Triclinic Li2ZnSiTe4 from first principles

Li2ZnSiTe4 was built from Li2BeSiTe4 (I-4) by rearranging the Li and Si atoms into a pattern of space group P1, then replacing Be by Zn.

Method
Structure relaxed by PBEsol in the program GPAW. Also run on that structure: the hybrid HSE06 (VASP). Relaxed separately: the machine-learned potential SevenNet-0.

Computing times, on virtual CPUs of a shared Intel Xeon server
Method | k-points | One run
PBEsol (GPAW) | 4×4×3 | 6.1 min on 4 CPUs
HSE06 (VASP) | 2×2×2 | not given
SevenNet-0 | n/a | under 1 s on 1 CPU
One run is the wall time to compute the 16-atom cell from scratch, at fixed geometry with those k-points, plus any analysis of its bands, orbitals and charges, which differs between methods.

An atom moved by 1.3 Å as the cell relaxed, so its bonds may not be those that it was built with. Spin-orbit coupling is left out of the properties listed below, though the crystal holds Te.

Structure
The crystal is triclinic (P1). Its primitive cell in POSCAR format:
Li2ZnSiTe4
1.0
-7.1935 0.2239 0.3131
-2.1743 6.8147 -0.1046
-0.0093 0.5716 -9.2493
Li Si Zn Te
4 2 2 8
Direct
0.0469 0.0192 0.0063
0.6298 0.9067 0.8228
0.0078 0.5696 0.2213
0.979 0.4723 0.7132
0.4752 0.5146 0.5004
0.5023 0.029 0.2807
0.3268 0.3926 0.877
0.0751 0.0292 0.5226
0.0183 0.6685 0.9447
0.6507 0.1311 0.5086
0.225 0.0957 0.7647
0.6013 0.651 0.274
0.1056 0.6547 0.4836
0.6239 0.1673 0.0624
0.5977 0.5304 0.751
0.1345 0.1679 0.2667

Properties
Property | Method and value
Band gap (eV) | PBEsol gives 0.77, HSE06 gives 1.42
Formation energy (eV/atom) | PBEsol gives −0.403, SevenNet-0 gives −0.479
Volume per atom (Å³) | PBEsol gives 28.01, SevenNet-0 gives 28.95
Bulk modulus (GPa) | SevenNet-0 gives 17

In PBEsol the gap is nearly direct; the valence edge is mainly Te p; the conduction edge is mainly Te p and Si s.

Stability
At 0 K, SevenNet-0 finds no imaginary vibration in a supercell of 64 atoms.